Relaxed structures: V2NiAu

One point defect at a time was put into V2NiAu: V vacancy; V-on-Ni antisite; Au vacancy. The perfect cell has 32 atoms. Its lattice was held, and the atoms relaxed.

V2NiAu (P4/mmm), relaxed in r2SCAN:
{"group": "P4/mmm", "cell": {"a": 3.639, "c": 4.015}, "sites": [["Au", "1c", 0.5, 0.5, 0], ["Ni", "1a", 0, 0, 0], ["V", "2e", 0, 0.5, 0.5]]}

V2NiAu (P4/mmm), relaxed in PBEsol:
{"group": "P4/mmm", "cell": {"a": 3.622, "c": 3.983}, "sites": [["Au", "1c", 0.5, 0.5, 0], ["Ni", "1a", 0, 0, 0], ["V", "2e", 0, 0.5, 0.5]]}

A neutral V vacancy in V2NiAu (P4/mmm), 32-atom cell, relaxed in r2SCAN:
{"group": "Fmmm", "cell": {"a": 8.029, "b": 14.555, "c": 14.555}, "sites": [["Au", "16k", 0.25, 0.1258, 0.25], ["Au", "16o", 0.2433, 0.1223, 0], ["Ni", "16j", 0.25, 0.25, 0.1241], ["Ni", "16n", 0.2419, 0, 0.3729], ["V", "4b", 0, 0, 0.5], ["V", "8c", 0, 0.25, 0.25], ["V", "8h", 0, 0.2483, 0.5], ["V", "8i", 0, 0, 0.2509], ["V", "16m", 0, 0.1248, 0.3756], ["V", "16m", 0, 0.1252, 0.1248]]}

A neutral V vacancy in V2NiAu (P4/mmm), 32-atom cell, relaxed in PBEsol:
{"group": "Fmmm", "cell": {"a": 7.967, "b": 14.489, "c": 14.489}, "sites": [["Au", "16k", 0.25, 0.1258, 0.25], ["Au", "16o", 0.2438, 0.1222, 0.5], ["Ni", "16j", 0.25, 0.25, 0.1241], ["Ni", "16n", 0.2425, 0, 0.1271], ["V", "4a", 0, 0, 0], ["V", "8c", 0, 0.25, 0.25], ["V", "8h", 0, 0.2486, 0], ["V", "8i", 0, 0, 0.2489], ["V", "16m", 0, 0.1248, 0.1244], ["V", "16m", 0, 0.1253, 0.3751]]}

A neutral V-on-Ni antisite in V2NiAu (P4/mmm), 32-atom cell, spin-polarized, relaxed in r2SCAN:
{"group": "I4/mmm", "cell": {"a": 10.292, "c": 8.029}, "sites": [["Au", "8i", 0, 0.2539, 0], ["Au", "8j", 0, 0.2505, 0.5], ["Ni", "2b", 0, 0, 0.5], ["Ni", "4c", 0, 0.5, 0], ["Ni", "8h", 0.2496, 0.2496, 0], ["V", "2a", 0, 0, 0], ["V", "16k", 0.1232, 0.3768, 0.25], ["V", "16m", 0.1268, 0.1268, 0.2535]]}

A neutral V-on-Ni antisite in V2NiAu (P4/mmm), 32-atom cell, spin-polarized, relaxed in PBEsol:
{"group": "I4/mmm", "cell": {"a": 10.245, "c": 7.967}, "sites": [["Au", "8i", 0, 0.2544, 0], ["Au", "8j", 0, 0.2507, 0.5], ["Ni", "2b", 0, 0, 0.5], ["Ni", "4c", 0, 0.5, 0], ["Ni", "8h", 0.25, 0.25, 0], ["V", "2a", 0, 0, 0], ["V", "16k", 0.1242, 0.3758, 0.25], ["V", "16m", 0.1244, 0.1244, 0.2517]]}

A neutral Au vacancy in V2NiAu (P4/mmm), 32-atom cell, relaxed in r2SCAN:
{"group": "I4/mmm", "cell": {"a": 10.292, "c": 8.029}, "sites": [["Au", "2b", 0, 0, 0.5], ["Au", "4c", 0, 0.5, 0], ["Au", "8h", 0.2492, 0.2492, 0.5], ["Ni", "8i", 0, 0.247, 0], ["Ni", "8j", 0, 0.2495, 0.5], ["V", "16k", 0.1253, 0.3747, 0.25], ["V", "16m", 0.1213, 0.1213, 0.2389]]}

A neutral Au vacancy in V2NiAu (P4/mmm), 32-atom cell, relaxed in PBEsol:
{"group": "I4/mmm", "cell": {"a": 10.245, "c": 7.967}, "sites": [["Au", "2b", 0, 0, 0.5], ["Au", "4c", 0, 0.5, 0], ["Au", "8h", 0.2491, 0.2491, 0.5], ["Ni", "8i", 0, 0.2469, 0], ["Ni", "8j", 0, 0.2496, 0.5], ["V", "16k", 0.1255, 0.3745, 0.25], ["V", "16m", 0.1214, 0.1214, 0.2389]]}
